Relaxed structures: Zn2SSe

Films of Zn2SSe with (10-10) faces were cut to different thicknesses. Each has the bulk's composition, and bare surfaces. Indices refer to the conventional cell of the ordered crystal (P63mc). The in-plane lattice was held at the bulk's, and all atoms relaxed.

Zn2SSe (P63mc), relaxed in PBEsol (Quantum ESPRESSO):
{"group": "P6_3mc", "cell": {"a": 3.878, "c": 12.719}, "sites": [["S", "2a", 0, 0, 0.188], ["Se", "2b", "1/3", "2/3", 0.4365], ["Zn", "2a", 0, 0, 0.0062], ["Zn", "2b", "1/3", "2/3", 0.2443]]}

The (10-10) surface of Zn2SSe (P63mc), 6.7 Å film, relaxed in PBEsol (Quantum ESPRESSO):
16
Lattice="3.8782 0 0 0 12.7192 0 0 0 18.6024" pbc="T T F"
Se 0 0.81 6.154
Zn 0 2.903 7.113
Zn 1.939 12.665 7.321
S 1.939 10.389 7.528
S 1.939 4.006 7.654
Zn 1.939 6.171 8.22
Zn 0 9.807 8.536
Se 0 7.305 8.866
Se 1.939 0.945 9.736
Zn 1.939 3.447 10.066
Zn 0 12.531 10.382
S 0 10.366 10.948
S 0 4.03 11.074
Zn 0 6.305 11.282
Zn 1.939 9.263 11.489
Se 1.939 7.17 12.448

The (10-10) surface of Zn2SSe (P63mc), 10.1 Å film, relaxed in PBEsol (Quantum ESPRESSO):
24
Lattice="3.8782 0 0 0 12.7192 0 0 0 21.9638" pbc="T T F"
Se 0 0.756 6.15
Zn 0 2.826 7.128
Zn 1.939 12.617 7.341
S 1.939 10.347 7.552
S 1.939 3.944 7.704
Zn 1.939 6.133 8.18
Se 0 7.325 8.724
Zn 0 9.961 8.654
Se 1.939 0.812 9.743
Zn 1.939 3.211 10.03
Zn 0 0.022 10.943
S 0 4.05 10.989
Zn 0 6.382 11.021
S 0 10.41 10.975
Zn 1.939 9.571 11.934
Se 1.939 7.172 12.221
Se 0 0.966 13.24
Zn 0 3.601 13.309
Zn 1.939 12.493 13.784
S 1.939 10.304 14.259
S 1.939 3.988 14.412
Zn 1.939 6.257 14.623
Zn 0 9.186 14.836
Se 0 7.115 15.814

The (10-10) surface of Zn2SSe (P63mc), 13.4 Å film, relaxed in PBEsol (Quantum ESPRESSO):
32
Lattice="3.8782 0 0 0 12.7192 0 0 0 25.3252" pbc="T T F"
Se 0 0.723 6.134
Zn 0 2.785 7.128
Zn 1.939 12.595 7.338
S 1.939 10.328 7.586
S 1.939 3.91 7.71
Zn 1.939 6.105 8.151
Se 0 7.3 8.682
Zn 0 9.958 8.699
Se 1.939 0.794 9.733
Zn 1.939 3.181 10.027
Zn 0 12.709 10.933
S 0 4.037 11.01
Zn 0 6.371 10.977
S 0 10.396 11.009
Se 1.939 7.233 12.121
Zn 1.939 9.688 12.066
Se 0 0.874 13.204
Zn 0 3.328 13.26
Zn 1.939 0.011 14.348
S 1.939 4.036 14.316
S 1.939 10.397 14.315
Zn 1.939 6.349 14.392
Zn 0 9.541 15.298
Se 0 7.154 15.592
Se 1.939 0.941 16.643
Zn 1.939 3.599 16.627
Zn 0 12.464 17.175
S 0 10.269 17.616
S 0 3.968 17.739
Zn 0 6.235 17.988
Zn 1.939 9.144 18.197
Se 1.939 7.083 19.191

The (10-10) surface of Zn2SSe (P63mc), 16.8 Å film, relaxed in PBEsol (Quantum ESPRESSO):
40
Lattice="3.8782 0 0 0 12.7192 0 0 0 28.6866" pbc="T T F"
Se 0 0.706 6.128
Zn 0 2.762 7.135
Zn 1.939 12.58 7.333
S 1.939 10.315 7.606
S 1.939 3.888 7.718
Zn 1.939 6.085 8.142
Se 0 7.287 8.661
Zn 0 9.953 8.723
Se 1.939 0.778 9.727
Zn 1.939 3.161 10.035
Zn 0 12.697 10.931
S 0 4.026 11.02
Zn 0 6.359 10.951
S 0 10.383 11.032
Se 1.939 7.221 12.092
Zn 1.939 9.684 12.102
Se 0 0.864 13.194
Zn 0 3.302 13.26
S 1.939 4.03 14.344
S 1.939 10.389 14.342
Zn 1.939 12.703 14.331
Zn 1.939 6.343 14.355
Zn 0 9.662 15.427
Se 0 7.223 15.492
Se 1.939 0.861 16.595
Zn 1.939 3.324 16.584
Zn 0 -0.001 17.735
S 0 4.023 17.655
S 0 10.385 17.667
Zn 0 6.337 17.755
Zn 1.939 9.521 18.652
Se 1.939 7.138 18.96
Se 0 0.927 20.026
Zn 0 3.593 19.964
Zn 1.939 12.445 20.544
S 1.939 10.247 20.968
S 1.939 3.955 21.08
Zn 1.939 6.22 21.354
Zn 0 9.121 21.552
Se 0 7.066 22.559
